Relaxed structures: InAs

In InAs, one In atom in 16 was replaced by Ru, W or Pt. All runs used one cell of 32 atoms, in which the atoms and the lattice relaxed.

Ru substituting for In in InAs (F-43m), 1 in 16, relaxed in r2SCAN:
{"group": "I-43m", "cell": {"a": 12.159}, "sites": [["As", "8c", 0.113, 0.113, 0.887], ["As", "24g", 0.1245, 0.3735, 0.6265], ["In", "6b", 0, 0, 0.5], ["In", "24g", 0.0005, 0.2469, 0.2469], ["Ru", "2a", 0, 0, 0]]}

Ru substituting for In in InAs (F-43m), 1 in 16, relaxed in PBEsol:
{"group": "I-43m", "cell": {"a": 12.112}, "sites": [["As", "8c", 0.1123, 0.1123, 0.8877], ["As", "24g", 0.1246, 0.3736, 0.6264], ["In", "6b", 0, 0, 0.5], ["In", "24g", 0.0001, 0.2468, 0.2468], ["Ru", "2a", 0, 0, 0]]}

Ru substituting for In in InAs (F-43m), 1 in 16, relaxed in r2SCAN+D3(BJ):
{"group": "I-43m", "cell": {"a": 12.098}, "sites": [["As", "8c", 0.1133, 0.1133, 0.8867], ["As", "24g", 0.1246, 0.3736, 0.6264], ["In", "6b", 0, 0, 0.5], ["In", "24g", 0.0002, 0.247, 0.247], ["Ru", "2a", 0, 0, 0]]}

W substituting for In in InAs (F-43m), 1 in 16, spin-polarized, relaxed in r2SCAN:
{"group": "I-43m", "cell": {"a": 12.186}, "sites": [["As", "8c", 0.1162, 0.1162, 0.8838], ["As", "24g", 0.1245, 0.3741, 0.6259], ["In", "6b", 0, 0, 0.5], ["In", "24g", 0.0004, 0.2484, 0.2484], ["W", "2a", 0, 0, 0]]}

W substituting for In in InAs (F-43m), 1 in 16, spin-polarized, relaxed in PBEsol:
{"group": "I-43m", "cell": {"a": 12.139}, "sites": [["As", "8c", 0.1155, 0.1155, 0.8845], ["As", "24g", 0.1245, 0.3741, 0.6259], ["In", "6b", 0, 0, 0.5], ["In", "24g", 0.0003, 0.2482, 0.2482], ["W", "2a", 0, 0, 0]]}

W substituting for In in InAs (F-43m), 1 in 16, spin-polarized, relaxed in r2SCAN+D3(BJ):
{"group": "I-43m", "cell": {"a": 12.124}, "sites": [["As", "8c", 0.1165, 0.1165, 0.8835], ["As", "24g", 0.1246, 0.3741, 0.6259], ["In", "6b", 0, 0, 0.5], ["In", "24g", 0.0002, 0.2484, 0.2484], ["W", "2a", 0, 0, 0]]}

Pt substituting for In in InAs (F-43m), 1 in 16, spin-polarized, relaxed in r2SCAN:
{"group": "I-43m", "cell": {"a": 12.163}, "sites": [["As", "8c", 0.1159, 0.1159, 0.8841], ["As", "24g", 0.1253, 0.3742, 0.6258], ["In", "6b", 0, 0, 0.5], ["In", "24g", 0.0007, 0.2474, 0.7526], ["Pt", "2a", 0, 0, 0]]}

Pt substituting for In in InAs (F-43m), 1 in 16, spin-polarized, relaxed in PBEsol:
{"group": "I-43m", "cell": {"a": 12.122}, "sites": [["As", "8c", 0.1152, 0.1152, 0.8848], ["As", "24g", 0.1255, 0.3743, 0.6257], ["In", "6b", 0, 0, 0.5], ["In", "24g", 0.0011, 0.2474, 0.7526], ["Pt", "2a", 0, 0, 0]]}

Pt substituting for In in InAs (F-43m), 1 in 16, spin-polarized, relaxed in r2SCAN+D3(BJ):
{"group": "I-43m", "cell": {"a": 12.103}, "sites": [["As", "8c", 0.116, 0.116, 0.884], ["As", "24g", 0.1253, 0.3742, 0.6258], ["In", "6b", 0, 0, 0.5], ["In", "24g", 0.0009, 0.2475, 0.7525], ["Pt", "2a", 0, 0, 0]]}
